Relaxed structures from a DFT study of Sn on Pb's site in PbZrO3 (Pbam)

They can include metastable forms and reference structures, such as a clean host or a free molecule. Learned potentials proposed many of the starting structures, and made any amorphous part.

A periodic cell (O48Pb15SnZr16), relaxed in r2SCAN:
80
Lattice="-5.9157 0 8.2202 5.9157 0 8.2202 0 11.8259 0" pbc="T T T"
O 0.189 2.83 1.679
O -0.189 8.992 1.837
Zr 1.427 4.463 2.05
Zr -1.427 7.372 2.061
O -0.014 5.899 2.182
O 0.016 0.007 2.43
Pb 1.162 1.438 4.148
O -1.292 1.85 4.097
O 1.591 4.073 4.097
Pb -1.813 4.435 4.148
Pb 1.804 7.392 4.108
O -1.641 7.746 4.111
O 1.337 9.986 4.114
Pb -1.149 10.353 4.126
O 0.013 0.011 5.783
O -2.975 5.927 5.783
O 2.94 5.913 5.786
O -2.902 11.782 5.945
O 2.962 0.002 6.021
O -0.028 5.89 6.024
Zr 4.378 1.458 6.143
Zr -1.55 1.469 6.17
Zr 1.423 4.443 6.155
Zr -1.43 7.379 6.163
Zr -4.372 10.38 6.162
Zr 1.536 10.352 6.163
O -2.73 3.136 6.321
O 0.199 2.804 6.396
O 3.144 3.077 6.399
O -3.147 8.731 6.393
O 2.763 8.726 6.403
O -0.197 9.011 6.393
O -1.179 1.147 8.219
O 4.792 1.108 8.217
Pb 1.212 1.541 8.216
Sn -4.905 1.651 8.218
Pb -1.736 4.392 8.215
Pb 4.162 4.389 8.216
O -4.101 4.755 8.216
O 1.765 4.763 8.217
O -1.784 7.047 8.218
O 4.13 7.063 8.217
Pb 1.754 7.434 8.22
Pb -4.176 7.497 8.218
Pb -1.213 10.287 8.218
Pb 4.731 10.257 8.219
O -4.72 10.581 8.218
O 1.169 10.68 8.216
O 0.203 2.799 10.039
O 3.149 3.08 10.035
O -3.142 8.736 10.037
O 2.771 8.733 10.031
O -0.191 9.008 10.04
O -2.726 3.143 10.116
Zr -1.552 1.468 10.265
Zr 4.379 1.455 10.292
Zr 1.423 4.444 10.28
Zr -1.43 7.38 10.275
Zr -4.373 10.379 10.274
Zr 1.536 10.35 10.268
O 2.956 0.006 10.411
O -0.036 5.882 10.409
O -2.906 11.786 10.493
O 2.934 5.918 10.647
O 0.012 0.012 10.652
O -2.98 5.932 10.652
Pb 1.166 1.443 12.282
O -1.291 1.848 12.338
O 1.589 4.074 12.336
Pb -1.805 4.435 12.278
Pb 1.802 7.385 12.335
O -1.64 7.745 12.325
O 1.338 9.989 12.32
Pb -1.157 10.347 12.311
O 0.017 0.01 14.004
O -0.005 5.906 14.251
Zr 1.428 4.46 14.382
Zr -1.426 7.373 14.374
O -0.193 8.998 14.597
O 0.185 2.831 14.761

A periodic cell (O48Pb15SnZr16, charge +2), relaxed in r2SCAN:
80
Lattice="-5.9157 0 8.2202 5.9157 0 8.2202 0 11.8259 0" pbc="T T T"
O 0.434 2.59 1.548
O -0.064 8.935 1.632
Zr -1.383 7.351 2.067
Zr 1.506 10.387 2.103
O -0.079 5.771 2.152
O -0.081 11.808 2.366
Pb 1.188 1.421 4.14
O -1.272 1.901 4.09
O 1.58 4.098 4.074
Pb -1.759 4.377 4.139
Pb 1.788 7.303 4.136
O -1.637 7.755 4.097
O 1.341 10.008 4.087
Pb -1.251 10.347 4.226
O -3.049 5.998 5.812
O 2.874 6.021 5.833
O -0.046 11.804 5.772
O -2.968 0.036 5.876
O 2.831 0.085 5.923
O -0.05 5.86 6.017
Zr 4.285 1.414 6.078
Zr 1.436 4.426 6.142
Zr -1.542 1.467 6.169
Zr -4.426 4.427 6.209
Zr -1.429 7.364 6.171
Zr 1.499 10.323 6.175
O -2.648 3.192 6.303
O 3.246 3.172 6.297
O 0.25 2.769 6.38
O -0.17 8.995 6.361
O -3.07 8.875 6.53
O 2.896 8.85 6.491
O 4.594 1.136 8.216
O -1.236 1.182 8.218
Sn -5.224 1.335 8.226
Pb 1.203 1.507 8.215
Pb -1.64 4.4 8.218
Pb 4.194 4.417 8.217
O 1.802 4.716 8.217
O -4.032 4.777 8.217
O -1.71 7.029 8.217
O 4.151 7.014 8.218
Pb 1.8 7.361 8.22
Pb -4.184 7.468 8.221
Pb 4.472 10.079 8.221
Pb -1.301 10.244 8.217
O 1.203 10.716 8.215
O -4.585 11.291 8.214
O -3.067 8.88 9.905
O 2.9 8.855 9.935
O 0.251 2.767 10.051
O -2.648 3.194 10.13
O 3.247 3.177 10.136
O -0.165 8.99 10.065
Zr -4.425 4.431 10.229
Zr -1.541 1.471 10.267
Zr 1.436 4.425 10.293
Zr -1.427 7.363 10.266
Zr 1.497 10.322 10.259
Zr 4.282 1.415 10.357
O -0.053 5.855 10.417
O 2.826 0.088 10.504
O -2.97 0.042 10.56
O -3.052 6.005 10.621
O 2.868 6.027 10.6
O -0.05 11.801 10.665
Pb -1.257 10.355 12.214
Pb 1.188 1.42 12.297
O -1.267 1.905 12.345
Pb -1.758 4.381 12.301
Pb 1.784 7.299 12.307
O -1.634 7.751 12.339
O 1.348 10.004 12.344
O 1.58 4.097 12.361
O -0.088 11.796 14.049
O -0.078 5.768 14.281
Zr 1.504 10.383 14.329
Zr -1.381 7.351 14.37
O -0.063 8.932 14.805
O 0.44 2.577 14.889

A periodic cell (O48Pb15SnZr16, charge -2), relaxed in r2SCAN:
80
Lattice="-5.9157 0 8.2202 5.9157 0 8.2202 0 11.8259 0" pbc="T T T"
O 0.185 2.783 1.709
O -0.112 8.923 1.733
Zr 1.419 4.444 2.032
Zr -1.442 7.371 2.034
O -0.014 5.877 2.089
O -0.035 0.007 2.436
Pb 1.704 7.58 4.05
Pb 1.157 1.419 4.144
O -1.316 1.863 4.121
O 1.592 4.07 4.088
Pb -1.821 4.533 4.137
O -1.424 7.617 4.07
O 1.262 10.021 4.077
Pb -1.145 10.324 4.214
O 0.002 0.001 5.799
O 2.995 5.838 5.801
O -2.918 5.854 5.827
O 2.895 0.056 5.924
O -3.19 8.634 6.024
O -2.939 11.791 5.956
Zr 4.332 1.478 6.099
Zr 1.415 4.465 6.136
O -0.011 5.91 6.11
Zr -1.452 7.391 6.136
Zr -1.572 1.468 6.174
O 2.693 8.632 6.183
Zr 1.564 10.344 6.173
O -0.222 9.052 6.317
Zr -4.434 10.395 6.295
O 0.193 2.807 6.41
O -2.758 3.098 6.374
O 3.102 3.073 6.4
O -1.196 1.164 8.214
O 4.652 1.241 8.218
Sn -5.004 1.533 8.216
Pb 1.199 1.571 8.218
Pb -1.782 4.37 8.219
Pb 4.141 4.395 8.219
O -4.116 4.714 8.216
O 1.763 4.802 8.215
O 4.007 7.02 8.216
O -1.768 7.283 8.218
Pb 1.694 7.379 8.225
Pb -4.179 7.609 8.221
O -3.716 9.956 8.219
Pb -1.261 10.304 8.218
Pb 4.821 10.426 8.223
O 1.275 10.604 8.219
O 0.176 2.823 10.005
O 3.092 3.064 10.027
O -2.764 3.09 10.053
O -0.233 9.063 10.121
Zr -4.428 10.398 10.144
O 2.687 8.625 10.249
Zr -1.566 1.47 10.262
Zr 4.332 1.479 10.336
Zr 1.416 4.459 10.303
O 0.006 5.924 10.317
Zr -1.451 7.383 10.3
Zr 1.566 10.346 10.263
O -3.189 8.629 10.409
O 2.899 0.051 10.522
O -2.921 11.777 10.468
O 0.013 0.011 10.634
O -2.91 5.848 10.603
O 3.001 5.833 10.625
Pb -1.149 10.313 12.205
Pb 1.168 1.397 12.315
O -1.325 1.864 12.313
O 1.591 4.074 12.345
Pb -1.826 4.522 12.31
O -1.419 7.63 12.364
Pb 1.707 7.574 12.384
O 1.256 10.02 12.359
O -0.029 0.019 14.002
O -0.024 5.873 14.338
Zr 1.416 4.449 14.4
Zr -1.444 7.375 14.4
O 0.188 2.786 14.73
O -0.11 8.921 14.706

A periodic cell (O48Pb15SnZr16, charge -1, atomic moments summing to 0.6 μB), relaxed in r2SCAN:
80
Lattice="-5.9157 0 8.2202 5.9157 0 8.2202 0 11.8259 0" pbc="T T T"
O 0.172 2.834 1.663
O -0.173 8.98 1.738
Zr 1.428 4.471 2.04
Zr -1.436 7.371 2.041
O 0.008 5.914 2.135
O 0.053 0.05 2.378
O -1.278 1.843 4.108
O 1.585 4.068 4.09
Pb -1.814 4.49 4.122
Pb 1.77 7.521 4.078
O -1.522 7.671 4.079
O 1.3 10.001 4.103
Pb 1.158 1.443 4.155
Pb -1.176 10.299 4.252
O 0.045 0.025 5.791
O -2.899 5.842 5.818
O 3.003 5.831 5.805
O -2.862 11.724 5.924
O 2.966 11.811 6.004
Zr 4.354 1.458 6.12
Zr 1.418 4.455 6.142
O 0.012 5.929 6.088
O -3.205 8.635 6.093
Zr -1.557 1.458 6.172
Zr -1.445 7.375 6.151
O 2.684 8.627 6.246
Zr 1.548 10.338 6.183
Zr -4.419 10.394 6.196
O -0.261 9.076 6.295
O 0.178 2.816 6.419
O -2.771 3.069 6.371
O 3.105 3.051 6.386
O -1.193 1.128 8.217
O 4.679 1.237 8.217
Sn -4.982 1.643 8.218
Pb 1.198 1.557 8.22
Pb -1.787 4.346 8.219
Pb 4.142 4.373 8.218
O -4.117 4.703 8.217
O 1.765 4.786 8.216
O 4.041 7.041 8.217
O -1.772 7.291 8.218
Pb 1.711 7.372 8.222
Pb -4.212 7.684 8.22
O -4.01 10.123 8.22
Pb -1.304 10.293 8.218
Pb 4.668 10.343 8.218
O 1.183 10.607 8.218
O 0.166 2.828 10.003
O 3.096 3.044 10.041
O -2.776 3.065 10.058
O -0.267 9.082 10.142
O 2.678 8.621 10.192
Zr -4.412 10.395 10.244
Zr -1.555 1.461 10.265
Zr 4.353 1.46 10.315
Zr 1.419 4.452 10.295
O 0.022 5.938 10.341
Zr -1.444 7.37 10.285
O -3.206 8.63 10.343
Zr 1.55 10.339 10.253
O 2.969 11.807 10.438
O -2.85 11.715 10.505
O 0.052 0.033 10.642
O -2.894 5.839 10.614
O 3.009 5.827 10.625
Pb -1.178 10.294 12.174
Pb 1.165 1.429 12.293
O -1.283 1.846 12.326
O 1.583 4.07 12.343
Pb -1.815 4.482 12.323
O 1.296 10.002 12.332
Pb 1.77 7.525 12.357
O -1.522 7.673 12.356
O 0.056 0.057 14.046
O -0.001 5.905 14.298
Zr 1.426 4.472 14.393
Zr -1.437 7.371 14.394
O -0.168 8.973 14.693
O 0.176 2.833 14.772

A periodic cell (O48Pb15SnZr16, charge +1, atomic moments summing to 0.8 μB), relaxed in r2SCAN:
80
Lattice="-5.9157 0 8.2202 5.9157 0 8.2202 0 11.8259 0" pbc="T T T"
O 0.312 2.674 1.617
O -0.117 8.962 1.691
Zr 1.453 4.431 2.027
Zr -1.402 7.366 2.057
O -0.057 5.819 2.152
O -0.049 11.805 2.455
Pb 1.173 1.436 4.149
O -1.29 1.877 4.099
O 1.582 4.079 4.084
Pb -1.789 4.428 4.141
Pb 1.801 7.353 4.144
O -1.625 7.742 4.1
O 1.336 10.001 4.096
Pb -1.195 10.37 4.183
O -3.011 5.958 5.792
O 2.917 5.951 5.791
O -0.023 11.813 5.775
O -2.954 0.011 5.952
O 2.906 0.04 5.994
O -0.035 5.882 6.017
Zr 4.342 1.443 6.108
Zr 1.427 4.438 6.149
Zr -4.396 10.381 6.14
Zr -1.549 1.478 6.176
Zr -1.431 7.38 6.165
Zr 1.527 10.337 6.167
O -2.691 3.166 6.328
O 0.229 2.784 6.389
O 3.196 3.123 6.359
O 2.809 8.759 6.414
O -0.183 9.004 6.383
O -3.11 8.806 6.476
O 4.761 1.091 8.217
O -1.182 1.161 8.218
Sn -5.013 1.441 8.217
Pb 1.214 1.528 8.216
Pb -1.692 4.402 8.216
Pb 4.178 4.414 8.215
O 1.784 4.748 8.217
O -4.07 4.782 8.217
O -1.753 7.028 8.217
O 4.123 7.028 8.218
Pb -4.175 7.442 8.22
Pb 1.768 7.42 8.219
Pb 4.646 10.224 8.219
Pb -1.241 10.277 8.218
O 1.186 10.687 8.216
O -4.781 11.039 8.217
O 0.232 2.781 10.047
O -3.106 8.81 9.958
O 2.815 8.764 10.018
O -0.179 9 10.048
O 3.201 3.128 10.078
O -2.688 3.17 10.106
Zr 4.342 1.443 10.327
Zr -1.55 1.478 10.259
Zr 1.427 4.438 10.285
Zr -1.432 7.38 10.27
Zr 1.527 10.337 10.267
Zr -4.396 10.381 10.295
O 2.903 0.044 10.436
O -0.04 5.877 10.417
O -2.958 0.015 10.486
O -3.016 5.962 10.641
O 2.912 5.956 10.644
O -0.026 11.812 10.659
Pb 1.172 1.437 12.283
O -1.289 1.879 12.336
Pb -1.789 4.431 12.289
Pb 1.801 7.351 12.297
O -1.624 7.741 12.335
O 1.339 10.001 12.338
Pb -1.195 10.371 12.256
O 1.583 4.08 12.35
O -0.049 11.803 13.978
O -0.052 5.822 14.281
Zr 1.454 4.43 14.408
Zr -1.402 7.365 14.379
O -0.119 8.963 14.743
O 0.312 2.674 14.816

A periodic cell (O48Pb15SnZr16), relaxed in r2SCAN:
80
Lattice="-5.9157 0 8.2202 5.9157 0 8.2202 0 11.8259 0" pbc="T T T"
O 0.117 2.897 1.727
O -0.242 9.078 1.892
Zr -1.42 7.395 2.044
Zr 1.415 4.448 2.056
O 0.042 5.973 2.179
O 0.107 0.105 2.481
Sn 0.965 1.335 4.107
O -1.236 1.859 4.107
O 1.607 4.169 4.106
Pb -1.81 4.51 4.102
Pb 1.795 7.381 4.114
O -1.636 7.758 4.108
O 1.358 10 4.106
Pb -1.155 10.268 4.107
O 0.108 0.105 5.734
O -2.908 5.882 5.791
O 3.01 5.881 5.805
O 0.049 5.979 6.037
O -2.883 11.774 6.032
Zr 4.368 1.465 6.147
O 3.067 11.717 6.094
Zr -1.54 1.478 6.177
Zr 1.415 4.447 6.156
Zr -1.421 7.394 6.171
Zr -4.377 10.374 6.167
Zr 1.545 10.353 6.162
O -0.244 9.081 6.322
O -2.821 3.047 6.421
O 3.101 3.055 6.442
O -3.19 8.699 6.363
O 2.724 8.688 6.374
O 0.113 2.9 6.489
O -1.172 1.099 8.213
O 4.744 1.099 8.222
Pb -4.717 1.569 8.204
Pb 1.198 1.569 8.227
Pb -1.754 4.378 8.223
Pb 4.165 4.376 8.206
O -4.135 4.817 8.209
O 1.782 4.818 8.225
O -1.775 7.108 8.217
O 4.14 7.109 8.219
Pb -4.175 7.424 8.214
Pb 1.739 7.422 8.219
Pb 4.675 10.333 8.181
O -4.756 10.647 8.222
O 1.162 10.646 8.211
Pb -1.242 10.331 8.255
O 0.14 2.875 9.991
O -2.811 3.059 9.994
O 3.1 3.052 10.015
O -3.186 8.695 10.056
O 2.727 8.7 10.074
O -0.23 9.062 10.099
Zr -1.548 1.464 10.287
Zr 4.376 1.479 10.257
Zr 1.415 4.463 10.276
Zr -1.426 7.389 10.274
Zr -4.371 10.354 10.271
Zr 1.54 10.375 10.267
O -2.85 11.719 10.341
O 0.037 5.964 10.417
O 3.03 11.778 10.402
O 0.069 0.064 10.632
O -2.912 5.887 10.63
O 3.001 5.888 10.645
Pb 1.147 1.44 12.324
O -1.291 1.833 12.328
O 1.628 4.086 12.327
Pb -1.833 4.474 12.323
Pb 1.809 7.428 12.325
O -1.645 7.759 12.328
O 1.354 10.011 12.327
Pb -1.143 10.332 12.326
O 0.071 0.065 14.023
O 0.041 5.968 14.239
Zr 1.416 4.463 14.376
Zr -1.425 7.388 14.38
O -0.233 9.064 14.557
O 0.137 2.878 14.666

A periodic cell (O48Pb15SnZr16, charge +2), relaxed in r2SCAN:
80
Lattice="-5.9157 0 8.2202 5.9157 0 8.2202 0 11.8259 0" pbc="T T T"
O 0.017 2.991 1.558
O -0.273 9.149 1.918
Zr -1.374 7.357 2.044
Zr -1.455 1.533 2.078
Zr 1.46 4.353 2.081
O 0.096 5.946 2.294
O 0.47 0.439 2.758
Pb 1.76 7.385 3.987
Pb -1.22 10.228 4.042
O 1.51 3.448 4.069
O -1.635 7.735 4.112
O 1.335 9.945 4.094
O -1.208 1.924 4.171
Pb -1.765 4.473 4.206
Sn 0.908 1.484 4.532
O 2.506 0.479 5.566
O 2.864 5.888 5.667
O -0.1 11.824 5.691
O -3.026 5.983 5.838
O -0.078 5.775 5.945
O -3.1 0.092 6.089
Zr 4.352 1.476 6.134
Zr 1.483 10.338 6.106
Zr -1.645 1.444 6.24
Zr 1.477 4.423 6.184
Zr -1.408 7.368 6.171
Zr -4.428 10.345 6.169
O 0.351 2.603 6.293
O -2.723 3.163 6.377
O 3.268 3.2 6.396
O 2.864 8.861 6.406
O -0.102 8.983 6.368
O -3.053 8.823 6.464
O 4.665 1.081 8.221
O -1.136 1.164 8.21
Pb -4.71 1.537 8.199
O 1.681 4.669 8.189
O -4.149 4.764 8.241
O -1.749 7.037 8.228
O 4.152 7.079 8.214
Pb -4.156 7.477 8.166
Pb 4.694 10.283 8.178
O 1.285 10.709 8.182
Pb 1.257 1.536 8.305
Pb -1.755 4.413 8.262
Pb 4.259 4.364 8.279
Pb 1.779 7.508 8.253
Pb -1.21 10.312 8.288
O -4.78 10.704 8.286
O -2.85 2.974 9.921
O 0.163 2.849 10.076
O 3.099 2.998 10.096
O -3.181 8.703 10.061
O 2.74 8.677 10.076
O -0.185 9.03 10.06
Zr -1.518 1.486 10.28
Zr 1.445 4.458 10.282
Zr -1.415 7.369 10.285
Zr -4.317 10.415 10.317
Zr 1.627 10.419 10.264
O -2.68 11.62 10.335
O 3.234 11.687 10.447
O 0.039 5.946 10.455
O 0.141 0.048 10.577
O 2.995 5.899 10.589
O -2.928 5.805 10.715
Pb 1.8 7.426 12.238
Pb -1.129 10.369 12.161
Pb 1.158 1.584 12.338
O -1.238 1.807 12.318
O 1.592 4.093 12.347
O -1.617 7.745 12.32
O 1.391 10.034 12.329
Pb -1.601 4.5 12.448
O -0.193 11.689 14.109
O -0.153 5.781 14.214
Zr 1.421 4.478 14.408
Zr -1.44 7.411 14.357
O 0.205 2.765 14.578
O -0.061 8.853 14.667

A periodic cell (O48Pb15SnZr16, charge -2), relaxed in r2SCAN:
80
Lattice="-5.9157 0 8.2202 5.9157 0 8.2202 0 11.8259 0" pbc="T T T"
O 0.105 2.916 1.768
O 0.22 6.147 1.893
O -0.254 9.112 1.889
Zr -1.414 7.354 2.006
Zr 1.491 4.407 2.236
O 0.115 0.121 2.508
Sn 0.932 1.328 4.106
O -1.243 1.841 4.108
Pb -1.742 4.441 4.103
O 0.672 4.699 4.106
Pb 1.723 7.392 4.093
O -1.486 7.588 4.108
O 1.281 10.006 4.109
Pb -1.164 10.182 4.102
O 0.118 0.121 5.707
O 3.032 5.898 5.845
O -2.788 5.782 5.948
Zr 1.488 4.41 5.975
O -2.889 11.761 5.993
O -3.159 8.707 6.142
O 3.056 11.73 6.086
Zr 4.39 1.437 6.167
Zr -1.551 1.456 6.187
Zr -1.413 7.357 6.207
O 2.75 8.706 6.233
Zr -4.377 10.348 6.187
Zr 1.559 10.327 6.169
O 0.219 6.146 6.326
O -0.254 9.112 6.333
O -2.873 2.984 6.449
O 0.1 2.921 6.45
O 3.089 2.996 6.506
Pb 1.597 7.179 8.127
O -1.173 1.074 8.198
O 4.738 1.076 8.237
Pb 1.225 1.649 8.172
Pb -1.781 4.38 8.161
O 1.799 4.771 8.184
O -1.766 7.256 8.241
O 4.152 7.252 8.194
Pb -1.24 10.252 8.243
Pb 4.676 10.251 8.195
O -4.733 10.624 8.223
O 1.181 10.63 8.211
Pb -4.688 1.651 8.257
Pb 4.136 4.377 8.258
O -4.12 4.775 8.25
Pb -4.321 7.178 8.301
O 0.131 2.888 9.947
O -2.829 2.994 9.918
O 3.05 2.991 9.988
O -0.251 9.107 10.087
Zr 4.365 1.458 10.246
O 0.203 6.114 10.168
O -3.167 8.707 10.214
Zr 1.539 10.35 10.245
Zr -1.528 1.44 10.268
Zr 1.397 4.47 10.289
Zr -1.411 7.37 10.292
O 2.763 8.715 10.292
Zr -4.356 10.329 10.266
O -2.86 11.731 10.349
O 3.021 11.769 10.446
O 3.119 5.792 10.493
O 0.099 0.082 10.638
O -2.888 5.903 10.594
Pb 1.143 1.428 12.321
O -1.289 1.811 12.327
O 1.592 4.168 12.327
Pb -1.862 4.339 12.331
Pb 1.852 7.564 12.325
O -1.468 7.766 12.327
O 1.253 9.985 12.327
Pb -1.161 10.262 12.324
O 0.102 0.085 14.018
Zr 1.395 4.472 14.36
Zr -1.413 7.372 14.36
O 0.212 6.124 14.49
O -0.255 9.111 14.57
O 0.127 2.896 14.715

A periodic cell (O48Pb15SnZr16, charge -1, atomic moments summing to 0.5 μB), relaxed in r2SCAN:
80
Lattice="-5.9157 0 8.2202 5.9157 0 8.2202 0 11.8259 0" pbc="T T T"
O 0.074 2.94 1.695
O 0.177 6.099 1.93
O -0.268 9.116 1.887
Zr -1.413 7.37 2.013
Zr 1.458 4.423 2.119
O 0.121 0.132 2.506
Sn 0.949 1.339 4.108
O -1.234 1.863 4.108
Pb -1.696 4.474 4.106
O 0.944 4.487 4.105
Pb 1.781 7.364 4.103
O -1.517 7.627 4.108
O 1.295 10.005 4.107
Pb -1.165 10.195 4.102
O 0.121 0.132 5.708
O 3.055 5.852 5.796
O -2.794 5.793 5.895
O -2.875 11.755 6.014
Zr 1.461 4.422 6.089
O 3.066 11.709 6.072
Zr 4.363 1.446 6.157
Zr -1.549 1.468 6.19
Zr -1.412 7.371 6.199
O -3.186 8.684 6.206
Zr 1.551 10.33 6.163
Zr -4.376 10.357 6.181
O 0.18 6.099 6.287
O 2.713 8.675 6.276
O -0.266 9.115 6.333
O 0.075 2.94 6.518
O -2.872 2.989 6.456
O 3.051 2.996 6.496
O -1.185 1.072 8.211
O 4.731 1.072 8.225
Pb -4.714 1.612 8.203
Pb 1.205 1.613 8.228
Pb -1.747 4.386 8.16
O -4.116 4.823 8.222
O 1.8 4.821 8.211
O -1.803 7.195 8.238
O 4.114 7.195 8.197
Pb -4.276 7.281 8.249
Pb 1.638 7.277 8.177
Pb 4.669 10.298 8.186
O -4.742 10.626 8.225
O 1.172 10.63 8.21
Pb 4.17 4.381 8.266
Pb -1.247 10.299 8.25
O -2.863 3 9.943
O 0.105 2.916 9.969
O 3.046 2.992 9.979
O -0.26 9.1 10.099
Zr 4.367 1.469 10.245
O 0.168 6.09 10.243
O -3.204 8.674 10.162
O 2.732 8.689 10.232
Zr -1.552 1.45 10.278
Zr 1.422 4.475 10.291
Zr -1.42 7.381 10.28
Zr -4.363 10.331 10.271
Zr 1.539 10.358 10.252
O -2.847 11.708 10.362
O 3.04 11.757 10.423
O 3.115 5.801 10.544
O 0.101 0.091 10.616
O -2.862 5.852 10.644
Pb 1.151 1.429 12.326
O -1.261 1.808 12.328
O 1.632 4.138 12.327
Pb -1.742 4.397 12.327
Pb 1.847 7.537 12.322
O -1.563 7.761 12.327
O 1.279 10.001 12.327
Pb -1.164 10.28 12.324
O 0.103 0.093 14.041
Zr 1.423 4.475 14.362
O 0.169 6.091 14.411
Zr -1.421 7.383 14.373
O -0.26 9.101 14.558
O 0.102 2.92 14.689

A periodic cell (O48Pb15SnZr16, charge +1, atomic moments summing to 0.8 μB), relaxed in r2SCAN:
80
Lattice="-5.9157 0 8.2202 5.9157 0 8.2202 0 11.8259 0" pbc="T T T"
O 0.069 2.949 1.668
O -0.273 9.135 1.909
Zr -1.402 7.38 2.042
Zr 1.436 4.421 2.053
O 0.095 5.996 2.23
O 0.24 0.251 2.595
Pb 1.773 7.413 4.019
Pb -1.152 10.277 4.049
O -1.216 1.917 4.122
O 1.536 3.813 4.088
O -1.634 7.743 4.106
O 1.37 9.962 4.106
Pb -1.781 4.523 4.182
Sn 0.856 1.578 4.322
O 0.067 0.092 5.665
O 2.911 5.885 5.716
O -2.985 5.943 5.801
O -2.965 0.01 6.019
O -0.055 5.84 5.989
O 2.943 0.019 6.074
Zr 1.553 10.344 6.144
Zr 4.376 1.444 6.167
Zr -1.595 1.458 6.229
Zr 1.444 4.457 6.177
Zr -1.418 7.395 6.169
Zr -4.389 10.339 6.169
O 0.294 2.695 6.27
O -2.732 3.12 6.39
O 3.217 3.133 6.396
O 2.799 8.749 6.427
O -3.105 8.758 6.431
O -0.174 9.02 6.368
O -1.143 1.132 8.203
O 4.758 1.075 8.235
Pb -4.696 1.549 8.245
Pb 1.24 1.514 8.245
Pb 4.205 4.377 8.242
O 1.744 4.744 8.201
O -4.125 4.797 8.221
O -1.771 7.061 8.231
O 4.141 7.065 8.215
Pb -4.166 7.455 8.197
Pb 1.75 7.451 8.242
Pb 4.684 10.294 8.176
O -4.755 10.671 8.246
O 1.179 10.68 8.214
Pb -1.747 4.399 8.261
Pb -1.225 10.288 8.27
O 0.124 2.879 10.001
O -2.833 3.017 9.96
O 3.079 3.01 10.015
O -3.207 8.682 10.07
O 2.721 8.675 10.062
O -0.233 9.057 10.097
Zr -1.521 1.481 10.296
Zr 4.402 1.499 10.251
Zr 1.427 4.432 10.288
Zr -1.42 7.36 10.289
Zr -4.34 10.403 10.297
Zr 1.573 10.387 10.271
O -2.75 11.664 10.343
O 0.064 5.973 10.421
O 3.134 11.715 10.418
O 0.116 0.068 10.627
O 3.008 5.886 10.617
O -2.912 5.838 10.69
Pb -1.143 10.34 12.239
O -1.287 1.811 12.334
O 1.616 4.094 12.334
Pb 1.8 7.408 12.255
O -1.639 7.761 12.327
O 1.372 10.006 12.326
Pb 1.158 1.463 12.406
Pb -1.745 4.419 12.42
O 0.011 11.815 14.025
O -0.094 5.832 14.232
Zr 1.414 4.465 14.386
Zr -1.437 7.39 14.364
O 0.226 2.793 14.633
O -0.141 8.95 14.613

A periodic cell (O48Pb15SnZr16, charge +1, atomic moments summing to 0.8 μB), relaxed in r2SCAN:
80
Lattice="-5.9157 0 8.2202 5.9157 0 8.2202 0 11.8259 0" pbc="T T T"
O 0.258 2.77 1.612
O -0.086 8.961 1.701
Zr -1.377 7.347 2.065
O 0.006 5.85 2.166
O 0.12 0.12 2.263
O -1.254 1.828 4.103
O 1.634 4.076 4.087
Pb 1.842 7.301 4.136
O -1.614 7.756 4.101
O 1.356 10.038 4.085
Pb 1.21 1.408 4.171
Pb -1.769 4.385 4.197
Pb -1.159 10.277 4.277
O -2.971 5.935 5.797
O 2.932 5.96 5.814
O 0.033 11.82 5.798
O -2.885 11.768 5.923
O 2.947 0.036 5.983
O -0.004 5.856 6.003
Zr -4.374 10.351 6.137
Zr -1.515 1.438 6.18
Zr -4.44 4.361 6.212
Zr 1.471 4.412 6.157
Zr -1.405 7.338 6.17
Zr 1.58 10.335 6.174
O 3.246 3.111 6.346
O -2.638 3.151 6.302
O -0.184 9.023 6.306
O 0.265 2.765 6.377
O 2.867 8.768 6.433
O -3.077 8.779 6.462
O -1.161 1.147 8.221
O 4.75 1.081 8.22
Pb 1.249 1.506 8.215
Pb -1.656 4.38 8.225
Pb 4.233 4.364 8.232
O 1.811 4.718 8.22
O -4.018 4.764 8.219
O -1.7 7.017 8.214
O 4.174 7.01 8.217
Pb -4.148 7.42 8.221
Pb 1.829 7.372 8.214
Pb 4.633 10.162 8.214
Pb -1.221 10.256 8.229
O 1.21 10.668 8.208
O -4.707 10.978 8.193
Sn -5.02 1.349 8.371
O -3.064 8.797 9.946
O 0.257 2.765 10.048
O 2.883 8.776 9.952
O -0.142 8.985 10.048
O -2.668 3.144 10.125
O 3.213 3.105 10.081
Zr -4.441 4.427 10.25
Zr 4.35 1.426 10.34
Zr -1.509 1.453 10.266
Zr 1.466 4.416 10.291
Zr -1.391 7.356 10.275
Zr 1.566 10.304 10.269
Zr -4.359 10.354 10.291
O 2.919 0.031 10.448
O -0.016 5.845 10.411
O -2.874 11.782 10.491
O -2.982 5.963 10.637
O 2.931 5.962 10.626
O 0.022 11.799 10.664
Pb -1.175 10.363 12.245
Pb 1.212 1.386 12.277
O -1.244 1.872 12.336
Pb -1.759 4.382 12.275
Pb 1.821 7.278 12.343
O -1.584 7.718 12.336
O 1.391 9.952 12.326
O 1.62 4.07 12.36
O -0.017 11.766 13.95
Zr -1.503 1.429 14.342
O -0.009 5.785 14.287
Zr -1.359 7.326 14.373
O -0.074 8.916 14.75
O 0.351 2.639 14.859
